CaPdAl6 (P4/mmm)

The starting structure is a calculated one from the Alexandria database (agm002196527).

The geometry is from r2SCAN (VASP, 450 eV cutoff) under symmetry constraints. Values from PBEsol (VASP), the machine-learned potential PET-OMAD-S and revTPSS (VASP) follow a separate relaxation.

Computing times, on virtual CPUs of a shared Intel Xeon server
Method | k-points | One run
r2SCAN (VASP) | 9×9×5 | 2.6 min on 1 CPU
PBEsol (VASP) | 9×9×5 | 71 s on 1 CPU
revTPSS (VASP) | 9×9×5 | 3 min on 1 CPU
HSE06 (VASP) | 8×8×4 | 7.2 min on 8 CPUs
HSE12s (VASP) | 8×8×4 | 8.1 min on 8 CPUs
PET-OMAD-S | n/a | under 1 s on 1 CPU
One run is the wall time to compute the 8-atom cell from scratch, at fixed geometry with those k-points, plus any analysis of its bands, orbitals and charges, which differs between methods. HSE06 (VASP) takes its exact exchange from every second k-point along each axis. HSE12s (VASP) takes its exact exchange from every second k-point along each axis.

Optical values are for the mean permittivity over polarisations, from direct transitions, broadened by 0.1 eV or more, and lack excitons, local fields and phonons. They have a k-mesh of their own (14×14×8), which can leave them a few per cent off. Free electrons have Gaussian fillings of 0.2 eV here, and an assumed damping of 0.1 eV. In tests on known metals, the reflectance of orange or red light was typically 5 points off, but up to 30 in coloured ones such as copper and gold. In tests on known crystals, the index and extinction at 193 nm were typically 0.1 off, and at times 0.6. The density of states is a broadened average over interpolated bands, and can be 20% or more from the value at the Fermi level itself.

data_CaPdAl6
_symmetry_space_group_name_H-M 'P4/mmm'
_symmetry_Int_Tables_number 123
_cell_length_a 4.246
_cell_length_b 4.246
_cell_length_c 8.556
_cell_angle_alpha 90
_cell_angle_beta 90
_cell_angle_gamma 90
loop_
_atom_site_label
_atom_site_fract_x
_atom_site_fract_y
_atom_site_fract_z
Al1 0.5 0.5 0.1483
Al2 0 0.5 0.3338
Ca1 0 0 0
Pd1 0 0 0.5

At 0 K, PET-OMAD-S finds no imaginary vibration in a supercell of 32 atoms.

Property | r2SCAN | PBEsol | PET-OMAD-S | revTPSS
Formation energy (eV/atom) | −0.416 | −0.376 | −0.357 | −0.323
Volume per atom (Å³) | 19.28 | 19.10 | 19.10 | 19.12
Reflectance at 589 nm (%) | 54.2 | 61.9 | n/a | 62.0
Refractive index at 589 nm | 3.85 | 3.80 | n/a | 3.79
Extinction coefficient at 193 nm | 1.94 | 1.89 | n/a | 1.88
Bulk modulus (GPa) | n/a | n/a | 73 | n/a
Density of states at E_F (states/eV per atom) | 0.28 | 0.30 | n/a | 0.29

It has no band gap in r2SCAN. It has none in HSE06 or HSE12s either. rMGGAC in the program VASP has no result, as it failed a test of convergence.